CuCo2O4 (Imma)

The starting structure is Materials Project mp-761472.

VASP relaxed the atoms and the lattice in PBE+U, with PBE PAW potentials (O, Co, Cu), a 520 eV cutoff, Gaussian smearing of 0.05 eV, U = 3.32 eV on Co d and 5×5×5 k-points along the computed cell's own vectors. r2SCAN was run once at that geometry, with no U, from the same starting spins. The spins are collinear and spin–orbit coupling is left out, so no moment has an orbital part. An atom's moment is the part within a sphere round it, so the atoms' moments needn't add up to the cell's. In a test, such moments on V to Ni lay typically 0.2 to 0.4 μB from measured ordered moments. In a test, a search of spin orders like the one below ended with antiparallel spins for three in four known antiferromagnets, and with parallel ones for seven in eight ferromagnets.

Computing times, on virtual CPUs of a shared Intel Xeon server
Method | k-points | Work | Runs | Total CPU time
PBE+U (VASP) | 5×5×5 | 1 cell of 14 atoms, relaxed | 22 | 13 h
r2SCAN (VASP) | 5×5×5 | 1 cell of 14 atoms, fixed geometry | 1 | 53 min
A total includes any relaxation, mostly from another method's geometry, and further runs for band edges, spin states, other properties or references, whose cells and meshes can differ.

In a metal, r2SCAN tends to overstate moments. The PBE+U formation energy is against the pure elements, each relaxed by the same method but with no U on Co. It includes the fitted corrections of Wang et al. (2021) that the Materials Project uses: −0.687 eV for each O and −1.638 eV for each Co. In a test on known compounds, such values lay typically 0.05 eV per atom from measured enthalpies, and over 0.18 in one case of ten. It doesn't show whether the crystal is stable against other compounds.

The crystal is orthorhombic, Imma (No. 74), with a = 5.791 Å, b = 5.834 Å, c = 8.287 Å. These and the sites are of the conventional cell, and the computed one has 14 atoms.

Element | Site | Position | Spin moment in PBE+U (μB) | Spin moment in r2SCAN (μB)
O | 8i | 0.2336, 1/4, 0.5188 | −0.19 | 0.34
O | 8h | 0, 0.0291, 0.7450 | −0.11 | 0.20
Co | 4e | 0, 1/4, 0.1212 | 2.54 | 2.75
Co | 4d | 1/4, 1/4, 3/4 | 0.05 | 0.13
Cu | 4b | 0, 0, 1/2 | −0.76 | 0.87

Property | Method and value
Net spin moment of the 14-atom cell | PBE+U gives 2.39 μB, r2SCAN gives 9.98 μB
Formation energy | PBE+U gives −1.189 eV/atom
Volume | PBE+U gives 10.00 Å³ per atom

In PBE+U the state given has antiparallel spins that don't cancel, and no gap or one of under 0.1 eV. Its spins started with sizes of 0.6 μB on Co and 1 μB on Cu. The crystal was first relaxed from a start with parallel spins, and two other patterns of signs were then tried at that geometry. The first state is the one given. The nearest other had antiparallel spins that cancel, and lay 35 meV per atom of Co or Cu above it. An order that wasn't tried may lie lower. The relaxation kept the symmetry of the atoms and their starting spins. Any distortions of under 0.02 Å were then averaged out. r2SCAN reached another spin state than PBE+U did.